Relaxed structures: InGa3Se2S2

The amount of Ge in InGa3Se2S2 was varied, by putting it in place of one Ga atom (next to 1 Ga and 3 S) in cells of 32 and 16 atoms. In each cell the atoms and the lattice relaxed.

Ge substituting for Ga (next to 1 Ga and 3 S) in InGa3Se2S2 (P3m1), 8.33% Ge, spin-polarized, relaxed in PBE+D3(BJ) (GPAW):
{"group": "P3m1", "cell": {"a": 7.553, "c": 15.912}, "sites": [["Ga", "1a", 0, 0, 0.3215], ["Ga", "1b", "1/3", "2/3", 0.67], ["Ga", "3d", 0.0007, 0.5004, 0.3219], ["Ga", "3d", 0.0009, 0.5004, 0.168], ["Ga", "3d", 0.3331, 0.1666, 0.6704], ["Ge", "1a", 0, 0, 0.159], ["In", "1b", "1/3", "2/3", 0.8345], ["In", "3d", 0.3336, 0.1668, 0.835], ["S", "1a", 0, 0, 0.9131], ["S", "1b", "1/3", "2/3", 0.1036], ["S", "3d", 0.0005, 0.5002, 0.9129], ["S", "3d", 0.3454, 0.1727, 0.102], ["Se", "1a", 0, 0, 0.5955], ["Se", "1b", "1/3", "2/3", 0.3969], ["Se", "3d", 0.3338, 0.1669, 0.3962], ["Se", "3d", 0.5003, 0.0005, 0.5955]]}

Ge substituting for Ga (next to 1 Ga and 3 S) in InGa3Se2S2 (P3m1), 16.7% Ge, relaxed in PBE+D3(BJ) (GPAW):
16
Lattice="1.8966 -3.285 0 -3.7932 0 0 0 0 -31.5555" pbc="T T T"
S 0 -2.19 -30.222
In -1.897 -1.095 -28.988
Ga -1.897 -1.095 -26.368
Se 0 -2.19 -25.185
Se -1.897 -1.095 -22.043
Ga 0 -2.19 -20.864
Ga 0 -2.19 -18.407
S -1.897 -1.095 -17.407
S 0 -2.19 -14.41
In -1.897 -1.095 -13.181
Ga -1.897 -1.095 -10.562
Se 0 -2.19 -9.376
Se -1.897 -1.095 -6.249
Ga 0 -2.19 -5.061
Ge 0 -2.19 -2.527
S -1.897 -1.095 -1.593
